Magnetic moments of Ba3Mn2O7 (I4/mmm)

The starting structure is that of Sr3Mn2O7 (I4/mmm), with Sr replaced by Ba.

VASP relaxed the atoms and the lattice in PBE+U, with PBE PAW potentials (O, Mn_pv, Ba_sv_GW), a 520 eV cutoff, Gaussian smearing of 0.05 eV, U = 3.9 eV on Mn d and 6×6×6 k-points along the computed cell's own vectors. r2SCAN was run once at that geometry, with no U, from the same starting spins. The spins are collinear and spin–orbit coupling is left out, so no moment has an orbital part. An atom's moment is the part within a sphere round it, so the atoms' moments needn't add up to the cell's. In a test, such moments on V to Ni lay typically 0.2 to 0.4 μB from measured ordered moments. In a test, a search of spin orders like the one below ended with antiparallel spins for three in four known antiferromagnets, and with parallel ones for seven in eight ferromagnets.

Computing times, on virtual CPUs of a shared Intel Xeon server
Method | k-points | Work | Runs | Total CPU time
PBE+U (VASP) | 6×6×6 | 1 cell of 12 atoms, relaxed | 7 | 4 h
r2SCAN (VASP) | 6×6×6 | 1 cell of 12 atoms, fixed geometry | 1 | 31 min
A total includes any relaxation, mostly from another method's geometry, and further runs for band edges, spin states, other properties or references, whose cells and meshes can differ.

In a metal, r2SCAN tends to overstate moments. The PBE+U formation energy is against the pure elements, each relaxed by the same method but with no U on Mn. It includes the fitted corrections of Wang et al. (2021) that the Materials Project uses: −0.687 eV for each O and −1.668 eV for each Mn. In a test on known compounds, such values lay typically 0.05 eV per atom from measured enthalpies, and over 0.18 in one case of ten. It doesn't show whether the crystal is stable against other compounds.

The crystal is tetragonal, I4/mmm (No. 139), with a = 4.038 Å, c = 21.127 Å. These and the sites are of the conventional cell, and the computed one has 12 atoms.

Element | Site | Position | Spin moment in PBE+U (μB) | Spin moment in r2SCAN (μB)
O | 8g | 0, 1/2, 0.0947 | −0.02 | 0.01
O | 4e | 0, 0, 0.1863 | −0.03 | −0.01
O | 2a | 0, 0, 0 | 0.13 | 0.09
Mn | 4e | 0, 0, 0.0953 | 3.49 | 2.96
Ba | 2b | 0, 0, 1/2 | 0.00 | 0.00
Ba | 4e | 0, 0, 0.3180 | 0.00 | 0.00

Net spin moment of the 12-atom cell: PBE+U gives 7.20 μB, r2SCAN gives 6.20 μB
Formation energy: PBE+U gives −2.534 eV/atom
Volume: PBE+U gives 14.35 Å³ per atom

In PBE+U the state given has parallel spins, and no gap or one of under 0.1 eV. Its spins started with sizes of 5 μB on Mn. The crystal was first relaxed from a start with parallel spins, and two other patterns of signs were then tried at that geometry. The first state is the one given. The nearest other had antiparallel spins that cancel, and lay 2 meV per atom of Mn above it. So small a difference leaves the true order open. The relaxation kept the symmetry of the atoms and their starting spins. Any distortions of under 0.02 Å were then averaged out. r2SCAN reached another spin state than PBE+U did.